Relaxed structures: ScAlN2

One point defect at a time was put into ScAlN2: Sc vacancy; Al-on-Sc antisite; H interstitial. The perfect cell has 28 atoms. Its lattice was held, and the atoms relaxed.

A neutral Sc vacancy in ScAlN2 (R-3m), 28-atom cell, spin-polarized, relaxed in PBEsol (VASP):
{"group": "R-3", "cell": {"a": 8.025, "c": 14.696}, "sites": [["Al", "3b", 0, 0, 0.5], ["Al", "18f", 0.0503, 0.8191, 0.1632], ["N", "6c", 0, 0, 0.2446], ["N", "18f", 0.0443, 0.8085, 0.4224], ["N", "18f", 0.0514, 0.8054, 0.9053], ["Sc", "18f", 0.0528, 0.8059, 0.6668]]}

A neutral Al-on-Sc antisite in ScAlN2 (R-3m), 28-atom cell, relaxed in PBEsol (VASP):
{"group": "R-3", "cell": {"a": 8.025, "c": 14.696}, "sites": [["Al", "3a", 0, 0, 0], ["Al", "3b", 0, 0, 0.5], ["Al", "18f", 0.0487, 0.8137, 0.1654], ["N", "6c", 0, 0, 0.2446], ["N", "18f", 0.0468, 0.8184, 0.9124], ["N", "18f", 0.0483, 0.8089, 0.4235], ["Sc", "18f", 0.0496, 0.8084, 0.6663]]}

A neutral H interstitial in ScAlN2 (R-3m), 28-atom cell, relaxed in PBEsol (VASP):
{"group": "R3", "cell": {"a": 8.025, "c": 14.696}, "sites": [["Al", "3a", 0, 0, 0.2128], ["Al", "9b", 0.0464, 0.8102, 0.8779], ["Al", "9b", 0.1372, 0.4227, 0.2121], ["H", "3a", 0, 0, 0.4047], ["N", "3a", 0, 0, 0.4757], ["N", "3a", 0, 0, 0.9545], ["N", "9b", 0.0471, 0.8086, 0.1356], ["N", "9b", 0.05, 0.8123, 0.6204], ["N", "9b", 0.1427, 0.4284, 0.4687], ["N", "9b", 0.1446, 0.4304, 0.9559], ["Sc", "3a", 0, 0, 0.7116], ["Sc", "9b", 0.0506, 0.796, 0.3752], ["Sc", "9b", 0.1407, 0.4309, 0.7123]]}
